Tetragonal Ni2CuSn from first principles

This crystal was modelled from Ni2CuGe (I4/mmm) by replacing Ge by Sn.

How was it computed?
r2SCAN: meta-GGA DFT (our DFT code), gave the structure
PBEsol: plane-wave DFT (our DFT code), relaxed for itself

Computing times, on virtual CPUs of a shared AMD EPYC server
Method | k-points | One run
r2SCAN (our DFT code) | 14×14×14 | 62 s on 1 CPU
PBEsol (our DFT code) | 14×14×14 | 35 s on 1 CPU
MVS (VASP) | 14×14×14 | not given
SCAN (VASP) | 14×14×14 | not given
HSE06 (our DFT code) | 11×11×11 | 39 s on 8 CPUs
One run is the wall time to compute the 4-atom cell from scratch, at fixed geometry with those k-points, plus any analysis of its bands, orbitals and charges, which differs between methods.

The properties listed below are for a state with no moment on Ni. The plasma energy is the unscreened one, from the bands' slopes on the Fermi surface, which was sampled on a fine grid of its own, and not on the k-mesh. It is not the plasmon's energy, which is shifted by transitions between bands. Among metals that have been measured, Drude fits to optical data mostly come within 10% of such values for simple and noble metals. They are up to about 40% lower for transition metals and their compounds, and lower still for strongly correlated ones. The mean over directions is a root mean square. The resistivity is only the part that phonons cause in a perfect, ordered crystal, by the Boltzmann equation with harmonic phonons and no thermal expansion. In tests, half of 74 compounds measured 1.1 to 2 times r2SCAN's value, or 1.2 to 2.1 times PBEsol's, in part from their defects. A quarter measured more, carbides often several times as much, and a few about a third less than was computed. The mean over directions is the inverse of the mean conductivity, and is near a polycrystal's value.

Where are the atoms?
The crystal is tetragonal (I4/mmm). Its primitive cell in JSON:
{"lattice_angstrom": [[-1.9408, 1.9408, 3.4341], [1.9408, -1.9408, 3.4341], [1.9408, 1.9408, -3.4341]], "species": ["Ni", "Ni", "Cu", "Sn"], "fractional": [[0.75, 0.25, 0.5], [0.25, 0.75, 0.5], [0.0, 0.0, 0.0], [0.5, 0.5, 0.0]]}

What is known of its stability?
At 0 K, r2SCAN finds no imaginary vibration in a supercell of 500 atoms.

What does the calculation predict?
Formation energy (eV/atom): r2SCAN gives −0.100, PBEsol gives −0.174
Volume per atom (Å³): r2SCAN gives 12.94, PBEsol gives 12.79
Resistivity from phonons at 300 K (mean over directions), in μΩ cm: r2SCAN gives 7.82, PBEsol gives 7.47
Drude plasma energy (mean over directions), in eV: r2SCAN gives 6.50, PBEsol gives 6.42

It has no band gap in r2SCAN, and the states at the Fermi level are mainly Ni d. It has none in HSE06 either.